Relaxed structures: CuAlAsI

Biaxial strain was applied to a sheet of CuAlAsI in its plane. Positive strain is tensile. Only the atoms relaxed in the strained cells.

A sheet of CuAlAsI, relaxed in PBE (GPAW):
4
Lattice="4.0856 0 0 -2.0428 3.5382 0 0 0 17.1862" pbc="T T F"
I 0 2.359 6.535
Al 0 0 8.22
Cu 2.043 1.179 10.001
As 0 0 10.537

A sheet of CuAlAsI, +1.2% biaxial strain in its plane, relaxed in PBE (GPAW):
4
Lattice="4.1345 0 0 -2.0672 3.5806 0 0 0 17.1862" pbc="T T F"
I 0 2.387 6.548
Al 0 0 8.206
Cu 2.067 1.194 10.019
As 0 0 10.521

A sheet of CuAlAsI, +2.4% biaxial strain in its plane, relaxed in PBE (GPAW):
4
Lattice="4.1835 0 0 -2.0918 3.623 0 0 0 17.1862" pbc="T T F"
I 0 2.415 6.561
Al 0 0 8.188
Cu 2.092 1.208 10.041
As 0 0 10.503

A sheet of CuAlAsI, +4.8% biaxial strain in its plane, relaxed in PBE (GPAW):
4
Lattice="4.2816 0 0 -2.1408 3.7079 0 0 0 17.1862" pbc="T T F"
I 0 2.472 6.589
Al 0 0 8.155
Cu 2.141 1.236 10.078
As 0 0 10.471
